Cs2Rb2IBr3 (Cm)

This crystal was built from CsBr (P63/mmc) by making a 1 + 1 superlattice of Cs and Rb (0001) planes, then replacing 25% of the Br by I in an ordered pattern.

How was it computed?
r2SCAN: meta-GGA DFT (our DFT code), gave the structure
HSE06: hybrid DFT (VASP), at the r2SCAN geometry
PBEsol: plane-wave DFT (our DFT code), relaxed for itself

Computing times, on virtual CPUs of a shared AMD EPYC server
Method | k-points | One run
r2SCAN (our DFT code) | 6×6×6 | 3.2 min on 1 CPU
PBEsol (our DFT code) | 6×6×6 | 1.8 min on 1 CPU
HSE06 (VASP) | 3×3×3 | not given
DD-PBE0 (our DFT code) | 3×3×3 | 69 s on 2 CPUs
One run is the wall time to compute the 8-atom cell from scratch, at fixed geometry with those k-points, plus any analysis of its bands, orbitals and charges, which differs between methods. One run of DD-PBE0 (our DFT code) leaves out the run for its permittivity.

Spin-orbit coupling is left out of the properties listed below, though the crystal holds I. The formation energy's elemental references include the Br2 molecule and the I2 molecule.

Where are the atoms?
The crystal is monoclinic (Cm). Its primitive cell in POSCAR format:
Cs2Rb2IBr3
1.0
-4.9509 0 0
0 8.5968 -0.0087
2.4755 -4.2897 -8.8764
I Br Rb Cs
1 3 2 2
Direct
0.9947 0.9946 0.9893
0.4942 0.4945 0.9884
0.7567 0.7589 0.5135
0.2542 0.2518 0.5083
0.873 0.2161 0.7459
0.3694 0.6932 0.7389
0.1271 0.7837 0.2542
0.6307 0.3072 0.2615

What does the calculation predict?
Property | r2SCAN | HSE06 | PBEsol
Band gap (eV) | 4.32 | 4.78 | 3.74
Formation energy (eV/atom) | −2.013 | n/a | −1.805
Volume per atom (Å³) | 47.25 | n/a | 45.09
Mean static permittivity | 5.1 | n/a | 5.6

In r2SCAN the gap is direct in this ordered cell; the valence edge is mainly I p; the conduction edge is mainly Cs s and Rb s. The hybrid DD-PBE0 in our DFT code disagrees on the band gap, giving 6.53 eV.

What is known of its stability?
At 0 K, r2SCAN finds no imaginary vibration at the zone centre. Its r2SCAN energy of mixing from CsRbBr2 and CsRbI2 in the P-6m2 structure is +6 meV/atom.